Magnetic moments of CaCo2B2 (Fddd)

The starting structure is that of CaIr2B2 (Fddd), with Ir replaced by Co.

Method
VASP relaxed the atoms and the lattice in PBE, with PBE PAW potentials (B, Ca_pv, Co), a 520 eV cutoff, Gaussian smearing of 0.1 eV and 6×6×6 k-points along the computed cell's own vectors. The spins are collinear and spin–orbit coupling is left out, so no moment has an orbital part. An atom's moment is the part within a sphere round it, so the atoms' moments needn't add up to the cell's.

Computing times, on virtual CPUs of a shared Intel Xeon server
Method | k-points | Work | Runs | Total CPU time
PBE (VASP) | 6×6×6 | 1 cell of 10 atoms, relaxed | 6 | 1.8 h
A total includes any relaxation, mostly from another method's geometry, and further runs for band edges, spin states, other properties or references, whose cells and meshes can differ.

The PBE formation energy is against the pure elements, each relaxed by the same method, and has no fitted corrections. In a test on known compounds, such values lay typically 0.05 eV per atom from measured enthalpies, and over 0.18 in one case of ten. It doesn't show whether the crystal is stable against other compounds.

Results
Net spin moment of the 10-atom cell: PBE gives 0.00 μB
Formation energy: PBE gives −0.362 eV/atom
Volume: PBE gives 12.16 Å³ per atom

In PBE the state given has no atom with a moment of 0.1 μB or more, and no gap or one of under 0.1 eV. Its spins started with sizes of 2.5 μB on Co. The crystal was first relaxed from a start with parallel spins, and two other patterns of signs were then tried at that geometry. Both ended with much the same moments as the first. An order that wasn't tried may lie lower. The relaxation kept the symmetry of the atoms and their starting spins. Any distortions of under 0.02 Å were then averaged out.

Structure
The crystal is orthorhombic (Fddd). Its 10-atom cell in POSCAR format:
CaCo2B2
1.0
0 4.3491 4.9998
2.7951 0 4.9998
2.7951 4.3491 0
B Ca Co
4 2 4
Direct
0.8244 0.1756 0.8244
0.0744 0.4256 0.0744
0.1756 0.8244 0.1756
0.4256 0.0744 0.4256
0.5 0.5 0.5
0.75 0.75 0.75
0.127 0.127 0.873
0.377 0.377 0.123
0.123 0.123 0.377
0.873 0.873 0.127

Spin moments in μB, in the same order of atoms:
PBE: 0.00 0.00 0.00 0.00 0.00 0.00 0.00 0.00 0.00 0.00